NaLi2S9 (Imm2)

This crystal was derived from LiO3 (Imm2) by replacing 33.3% of the Li by Na in an ordered pattern, then replacing O by S.

r2SCAN: meta-GGA DFT (our DFT code), gave the structure
HSE06: hybrid DFT (our DFT code), relaxed for itself
PBEsol: plane-wave DFT (our DFT code), relaxed for itself

Computing times, on virtual CPUs of a shared AMD EPYC server
Method | k-points | One run
r2SCAN (our DFT code) | 6×6×6 | 93 s on 1 CPU
PBEsol (our DFT code) | 6×6×6 | 49 s on 1 CPU
HSE06 (our DFT code) | 6×6×6 | 1.7 min on 6 CPUs
HSEsol (our DFT code) | 6×6×6 | 90 s on 6 CPUs
One run is the wall time to compute the 12-atom cell from scratch, at fixed geometry with those k-points, plus any analysis of its bands, orbitals and charges, which differs between methods.

A machine-learned potential finds that this structure, once disturbed, distorts and gains at least 7 meV per atom. The formation energy's elemental references include the S8 molecule. HSE06 tends to make a metal's bands too wide and its moments too large, so a GGA is often nearer to measurement. The density of states is a broadened average over interpolated bands, and can be 20% or more from the value at the Fermi level itself.

The crystal is orthorhombic (Imm2). Its primitive cell in extended XYZ format, in Å:
12
Lattice="0 6.7062 0 5.2043 -3.3531 -3.6111 -5.2043 -3.3531 -3.6111" pbc="T T T"
Na 0 0 -7.012
Li -1.713 3.353 -3.465
Li 1.713 3.353 -3.465
S 0 0 -3.496
S 3.408 0 -3.627
S -3.408 0 -3.627
S 0 1.642 -4.637
S 3.37 1.611 -4.795
S -3.37 1.611 -4.795
S -3.37 -1.611 -4.795
S 0 -1.642 -4.637
S 3.37 -1.611 -4.795

At 0 K, r2SCAN finds no imaginary vibration at the zone centre, though the machine-learned potential MACE-MPA-0 finds it unstable, with imaginary vibration at the zone centre (down to 39i cm⁻¹).

Property | r2SCAN | HSE06 | PBEsol
Formation energy (eV/atom) | −0.525 | −0.408 | −0.461
Volume per atom (Å³) | 21.00 | 21.10 | 19.76
Bulk modulus (GPa) | n/a | n/a | 24
Density of states within 0.4 eV of E_F (states/eV per atom) | 0.17 | 0.13 | 0.22

It has no band gap in r2SCAN, and the states at the Fermi level are mainly S p. It has none in HSE06 or HSEsol either. SCAN+rVV10 in the program VASP has no result, as its relaxation didn't settle in 14 steps.